ZrNbSn4S6Se6 (P3m1)

This crystal was built from NbSn2S3Se3 (P3m1; itself made from SnS2 by substitution) by replacing 50% of the Nb by Zr in an ordered pattern. Its cell repeats the parent's along one axis only, so it is a superlattice, whose gap and energy can be far from those of a well-mixed alloy.

GPAW relaxed the cell in PBE+D3(BJ), with GPAW's PBE PAW data sets, plane waves to 550 eV, Gaussian smearing of 0.1 eV, D3(BJ) dispersion.

Computing times, on virtual CPUs of a shared server
Method | k-points | One run
PBE+D3(BJ) (GPAW) | 10×10×1 | 3.3 min on 8 CPUs
rSCAN (VASP) | 10×10×1 | not given
One run is the wall time to compute the 18-atom cell from scratch, at fixed geometry with those k-points, plus any analysis of its bands, orbitals and charges, which differs between methods.

The density of states is a broadened average over interpolated bands, and can be 20% or more from the value at the Fermi level itself. The formation energy's elemental references include the S8 molecule.

The crystal is trigonal, P3m1 (No. 156), with a = 3.668 Å, c = 35.273 Å. Its sites are S 1b (1/3, 2/3, 0.0408), 1b (1/3, 2/3, 0.5458), 1c (2/3, 1/3, 0.2911), 1c (2/3, 1/3, 0.7864), 1c (2/3, 1/3, 0.4619), 1c (2/3, 1/3, 0.9571); Se 1c (2/3, 1/3, 0.1198), 1c (2/3, 1/3, 0.6219), 1b (1/3, 2/3, 0.2121), 1b (1/3, 2/3, 0.7111), 1b (1/3, 2/3, 0.3796), 1b (1/3, 2/3, 0.8750); Zr 1a (0, 0, 0.1660); Nb 1a (0, 0, 0.6665); Sn 1a (0, 0, 0.9990), 1a (0, 0, 0.5038), 1a (0, 0, 0.3332), 1a (0, 0, 0.8287).

Method | Formation energy (eV/atom) | Volume per atom (Å³) | Density of states within 0.4 eV of E_F (states/eV per atom)
PBE+D3(BJ) | −0.683 | 22.84 | 0.16

It has no band gap in PBE+D3(BJ), and the states at the Fermi level are mainly Nb d.